Hexagonal La2Co2I from first principles

La2Co2I was built from La2Ni2I (P-6m2) by replacing Ni by Co.

Structure relaxed by PBEsol in the program VASP. Also run on that structure: LAK (VASP) and BLYP (Quantum ESPRESSO). Relaxed separately: the machine-learned potential PET-OMat-S.

Computing times, on virtual CPUs of a shared server
Method | k-points | One run
PBEsol (VASP) | 10×10×4 | not given
BLYP (Quantum ESPRESSO) | 10×10×4 | 4.9 min on 2 CPUs
LAK (VASP) | 10×10×4 | not given
PET-OMat-S | n/a | under 1 s on 1 CPU
One run is the wall time to compute the 5-atom cell from scratch, at fixed geometry with those k-points, plus any analysis of its bands, orbitals and charges, which differs between methods.

The density of states is a broadened average over interpolated bands, and can be 20% or more from the value at the Fermi level itself. The properties listed below are for a state with no moment on Co. The formation energy's elemental references include the I2 molecule.

The crystal is hexagonal, P-6m2 (No. 187), with a = 3.971 Å, c = 8.841 Å. Its sites are Co 1c (1/3, 2/3, 0), 1e (2/3, 1/3, 0); I 1f (2/3, 1/3, 1/2); La 2g (0, 0, 0.211).

At 0 K, local-orbital PBE in the program SIESTA finds no imaginary vibration at the zone centre.

Formation energy (eV/atom): PBEsol gives −0.678, PET-OMat-S gives −0.657
Volume per atom (Å³): PBEsol gives 24.15, PET-OMat-S gives 25.66
Bulk modulus (GPa): PET-OMat-S gives 51
Density of states at E_F (states/eV per atom): PBEsol gives 0.80, LAK gives 0.66, BLYP gives 0.72
Highest phonon at Γ (cm⁻¹): PET-OMat-S gives 221

It has no band gap in PBEsol, and the states at the Fermi level are mainly Co d. PBEsol in the program GPAW has no result, as it didn't converge within the allowed steps.